Relaxed structures: ZrMoS4

The amount of Nb in ZrMoS4 was varied, by putting it in place of one Mo atom in cells of 54 and 24 atoms. In each cell the atoms and the lattice relaxed.

Nb substituting for Mo in ZrMoS4 (P-6m2), 11.1% Nb, relaxed in PBE+D3(BJ) (GPAW):
{"group": "P-6m2", "cell": {"a": 10.042, "c": 11.967}, "sites": [["Mo", "1d", "1/3", "2/3", 0.5], ["Mo", "1f", "2/3", "1/3", 0.5], ["Mo", "6m", 0.0009, 0.3352, 0.5], ["Nb", "1b", 0, 0, 0.5], ["S", "2g", 0, 0, 0.1358], ["S", "2h", "1/3", "2/3", 0.1358], ["S", "2i", "2/3", "1/3", 0.1358], ["S", "6n", 0.1116, 0.5558, 0.3747], ["S", "6n", 0.1136, 0.2271, 0.3737], ["S", "6n", 0.4443, 0.2221, 0.3752], ["S", "12o", 0.3334, 0.0001, 0.1357], ["Zr", "3j", 0.1111, 0.2221, 0], ["Zr", "3j", 0.1111, 0.5555, 0], ["Zr", "3j", 0.4446, 0.2223, 0]]}

Nb substituting for Mo in ZrMoS4 (P-6m2), 25% Nb, relaxed in PBE+D3(BJ) (GPAW):
{"group": "P-6m2", "cell": {"a": 6.726, "c": 11.901}, "sites": [["Mo", "3k", 0.0015, 0.5008, 0.5], ["Nb", "1b", 0, 0, 0.5], ["S", "2g", 0, 0, 0.136], ["S", "2i", "2/3", "1/3", 0.3756], ["S", "6n", 0.1694, 0.3388, 0.3737], ["S", "6n", 0.5001, 0.0001, 0.136], ["Zr", "1e", "2/3", "1/3", 0], ["Zr", "3j", 0.1667, 0.3333, 0]]}
